Relaxed structures: Hf2VS6

Hydrostatic pressure was applied to Hf2VS6. The atoms and the lattice relaxed at each pressure.

Hf2VS6 (R-3), spin-polarized, relaxed in r2SCAN+D3(BJ) (VASP):
{"group": "R-3", "cell": {"a": 6.088, "c": 17.274}, "sites": [["Hf", "6c", 0, 0, 0.333], ["S", "18f", 0.0008, 0.6816, 0.0825], ["V", "3a", 0, 0, 0]]}

Hf2VS6 (R-3), at 1 GPa, spin-polarized, relaxed in r2SCAN+D3(BJ) (VASP):
{"group": "R-3", "cell": {"a": 6.063, "c": 16.959}, "sites": [["Hf", "6c", 0, 0, 0.3329], ["S", "18f", 0.001, 0.6817, 0.0842], ["V", "3a", 0, 0, 0]]}

Hf2VS6 (R-3), at 1 GPa, spin-polarized, relaxed in rev-vdW-DF2 (VASP):
{"group": "R-3", "cell": {"a": 6.036, "c": 16.894}, "sites": [["Hf", "6c", 0, 0, 0.3329], ["S", "18f", 0.0009, 0.6827, 0.0858], ["V", "3a", 0, 0, 0]]}

Hf2VS6 (R-3), at 2 GPa, spin-polarized, relaxed in r2SCAN+D3(BJ) (VASP):
{"group": "R-3", "cell": {"a": 6.04, "c": 16.724}, "sites": [["Hf", "6c", 0, 0, 0.3328], ["S", "18f", 0.0011, 0.6818, 0.0855], ["V", "3a", 0, 0, 0]]}

Hf2VS6 (R-3), at 2 GPa, spin-polarized, relaxed in rev-vdW-DF2 (VASP):
{"group": "R-3", "cell": {"a": 6.009, "c": 16.677}, "sites": [["Hf", "6c", 0, 0, 0.3329], ["S", "18f", 0.001, 0.3182, 0.0871], ["V", "3a", 0, 0, 0]]}

Hf2VS6 (R-3), at 3 GPa, spin-polarized, relaxed in r2SCAN+D3(BJ) (VASP) (doubtful: the run may have ended in a false, metastable or unconverged electronic or spin state):
{"group": "R-3", "cell": {"a": 6.029, "c": 16.558}, "sites": [["Hf", "6c", 0, 0, 0.3328], ["S", "18f", 0.0013, 0.6813, 0.0862], ["V", "3a", 0, 0, 0]]}

Hf2VS6 (R-3), at 3 GPa, spin-polarized, relaxed in rev-vdW-DF2 (VASP):
{"group": "R-3", "cell": {"a": 5.986, "c": 16.508}, "sites": [["Hf", "6c", 0, 0, 0.333], ["S", "18f", 0.0009, 0.3181, 0.0882], ["V", "3a", 0, 0, 0]]}
